Cubic CeLiBi from first principles

This crystal was built from DyPdBi (F-43m) by replacing Dy by Ce, then replacing Pd by Li.

We optimised the atoms and lattice with plane-wave PBE in GPAW, keeping the symmetry. For comparison we relaxed it with the machine-learned potential PET-OMat-S and PBEsol (VASP).

Computing times, on virtual CPUs of a shared server
Method | k-points | One run
PBE (GPAW) | 9×9×9 | 70 s on 4 CPUs
PBEsol (VASP) | 9×9×9 | not given
PET-OMat-S | n/a | under 1 s on 1 CPU
One run is the wall time to compute the 3-atom cell from scratch, at fixed geometry with those k-points, plus any analysis of its bands, orbitals and charges, which differs between methods.

The density of states is a broadened average over interpolated bands, and can be 20% or more from the value at the Fermi level itself. The Fermi velocity is from interpolated bands, which at times puts it 10 to 20% too low. The spins were started parallel, and another order may lie lower.

Property | Method and value
Formation energy (eV/atom) | PBE gives −0.419, PET-OMat-S gives −0.403, PBEsol gives −0.359
Spin moment per atom (μB) | PBE gives 0.46, PBEsol gives 0.42
Volume per atom (Å³) | PBE gives 26.56, PET-OMat-S gives 27.13, PBEsol gives 25.22
Bulk modulus (GPa) | PET-OMat-S gives 47
Density of states at E_F (states/eV per atom) | PBE gives 3.52, PBEsol gives 2.68
Mean Fermi velocity (10⁵ m/s) | PBE gives 0.9, PBEsol gives 1.0

It has no band gap in PBE, and the states at the Fermi level are mainly Ce f. In VASP, PBE gives a density of states at E_F of 2.52 states/eV per atom.

At 0 K, PET-OMat-S finds no imaginary vibration in a supercell of 24 atoms.

The crystal is cubic (F-43m). Its primitive cell in JSON:
{"lattice_angstrom": [[0.0, 3.4156, 3.4156], [3.4156, 0.0, 3.4156], [3.4156, 3.4156, 0.0]], "species": ["Li", "Ce", "Bi"], "fractional": [[0.75, 0.75, 0.75], [0.5, 0.5, 0.5], [0.0, 0.0, 0.0]]}